Relaxed structures: Ti4FeNi

Films of Ti4FeNi were cut with (010) or (100) faces. Each has the bulk's composition, and bare surfaces. Indices refer to the conventional cell of the ordered crystal (Cmmm). On the tetragonal axes of the simpler crystal in which Fe and Ni aren't told apart, (010) is of the type {001} and (100) is of the type {110}. The in-plane lattice was held at the bulk's, and all atoms relaxed.

Ti4FeNi (Cmmm), relaxed in PBEsol:
{"group": "Cmmm", "cell": {"a": 4.187, "b": 9.538, "c": 4.171}, "sites": [["Fe", "2a", 0, 0, 0], ["Ni", "2c", 0, 0.5, 0.5], ["Ti", "4i", 0, 0.3438, 0], ["Ti", "4j", 0, 0.1542, 0.5]]}

Ti4FeNi (Cmmm), relaxed in r2SCAN+rVV10:
{"group": "Cmmm", "cell": {"a": 4.197, "b": 9.651, "c": 4.185}, "sites": [["Fe", "2a", 0, 0, 0], ["Ni", "2c", 0, 0.5, 0.5], ["Ti", "4i", 0, 0.3439, 0], ["Ti", "4j", 0, 0.154, 0.5]]}

The (010) surface of Ti4FeNi (Cmmm), 14.3 Å film, spin-polarized, relaxed in r2SCAN (doubtful):
18
Lattice="4.1948 0 0 0 4.2068 0 0 0 25.5174" pbc="T T F"
Ti 0 0 6.419
Ti 2.097 2.103 6.413
Fe 0 2.103 7.796
Ni 2.097 0 7.893
Ti 0 0 9.418
Ti 2.097 2.103 9.386
Ti 0 2.103 11.248
Ti 2.097 0 11.257
Fe 0 0 12.759
Ni 2.097 2.103 12.759
Ti 2.097 0 14.261
Ti 0 2.103 14.269
Ti 0 0 16.099
Ti 2.097 2.103 16.131
Ni 2.097 0 17.624
Fe 0 2.103 17.721
Ti 0 0 19.099
Ti 2.097 2.103 19.104

The (010) surface of Ti4FeNi (Cmmm), 14.3 Å film, spin-polarized, relaxed in PBEsol:
18
Lattice="4.1712 0 0 0 4.1866 0 0 0 25.5174" pbc="T T F"
Ti 0 0 6.564
Ti 2.086 2.093 6.565
Fe 0 2.093 7.824
Ni 2.086 0 7.901
Ti 0 0 9.467
Ti 2.086 2.093 9.453
Ti 2.086 0 11.282
Ti 0 2.093 11.275
Fe 0 0 12.759
Ni 2.086 2.093 12.759
Ti 2.086 0 14.236
Ti 0 2.093 14.243
Ti 0 0 16.051
Ti 2.086 2.093 16.064
Ni 2.086 0 17.617
Fe 0 2.093 17.694
Ti 0 0 18.954
Ti 2.086 2.093 18.953

The (010) surface of Ti4FeNi (Cmmm), 14.3 Å film, spin-polarized, relaxed in r2SCAN+rVV10 (doubtful):
18
Lattice="4.1847 0 0 0 4.1965 0 0 0 25.5174" pbc="T T F"
Ti 0 0 6.432
Ti 2.092 2.098 6.428
Fe 0 2.098 7.815
Ni 2.092 0 7.912
Ti 0 0 9.429
Ti 2.092 2.098 9.398
Ti 2.092 0 11.261
Ti 0 2.098 11.253
Fe 0 0 12.759
Ni 2.092 2.098 12.759
Ti 2.092 0 14.256
Ti 0 2.098 14.264
Ti 0 0 16.088
Ti 2.092 2.098 16.119
Ni 2.092 0 17.605
Fe 0 2.098 17.703
Ti 0 0 19.086
Ti 2.092 2.098 19.09

The (100) surface of Ti4FeNi (Cmmm), 8.4 Å film, relaxed in r2SCAN:
24
Lattice="4.1948 0 0 0 9.6844 0 0 0 19.2799" pbc="T T F"
Ti 2.097 3.472 6.459
Ti 2.097 6.213 6.459
Ni 2.097 0 6.614
Ti 0 1.44 6.589
Ti 0 8.244 6.589
Fe 0 4.842 6.732
Fe 0 0 8.52
Ti 2.097 1.532 8.555
Ti 0 3.327 8.594
Ni 2.097 4.842 8.593
Ti 0 6.358 8.594
Ti 2.097 8.152 8.555
Ni 2.097 0 10.687
Ti 0 1.515 10.686
Ti 2.097 3.31 10.724
Ti 2.097 6.374 10.724
Ti 0 8.169 10.686
Fe 0 4.842 10.76
Fe 0 0 12.548
Ti 0 3.402 12.691
Ni 2.097 4.842 12.666
Ti 0 6.282 12.691
Ti 2.097 1.37 12.821
Ti 2.097 8.314 12.821

The (100) surface of Ti4FeNi (Cmmm), 8.4 Å film, relaxed in PBEsol:
24
Lattice="4.1712 0 0 0 9.5378 0 0 0 19.2799" pbc="T T F"
Ti 2.086 3.404 6.475
Ti 2.086 6.134 6.475
Ni 2.086 0 6.607
Ti 0 1.423 6.605
Ti 0 8.115 6.605
Fe 0 4.769 6.743
Fe 0 0 8.515
Ti 2.086 1.514 8.56
Ti 0 3.278 8.598
Ni 2.086 4.769 8.596
Ti 0 6.26 8.598
Ti 2.086 8.024 8.56
Ni 2.086 0 10.684
Ti 0 1.491 10.681
Ti 2.086 3.255 10.72
Ti 2.086 6.283 10.72
Ti 0 8.047 10.681
Fe 0 4.769 10.765
Fe 0 0 12.536
Ti 0 3.346 12.675
Ni 2.086 4.769 12.673
Ti 0 6.192 12.675
Ti 2.086 1.365 12.804
Ti 2.086 8.173 12.804

The (100) surface of Ti4FeNi (Cmmm), 8.4 Å film, relaxed in r2SCAN+rVV10:
24
Lattice="4.1847 0 0 0 9.6514 0 0 0 19.2799" pbc="T T F"
Ti 2.092 3.457 6.459
Ti 2.092 6.194 6.459
Ni 2.092 0 6.619
Ti 0 1.437 6.589
Ti 0 8.214 6.589
Fe 0 4.826 6.735
Fe 0 0 8.524
Ti 2.092 1.527 8.558
Ti 0 3.315 8.596
Ni 2.092 4.826 8.596
Ti 0 6.336 8.596
Ti 2.092 8.124 8.558
Ni 2.092 0 10.684
Ti 0 1.511 10.684
Ti 2.092 3.298 10.722
Ti 2.092 6.353 10.722
Ti 0 8.141 10.684
Fe 0 4.826 10.756
Fe 0 0 12.545
Ti 0 3.388 12.691
Ni 2.092 4.826 12.661
Ti 0 6.263 12.691
Ti 2.092 1.369 12.821
Ti 2.092 8.283 12.821
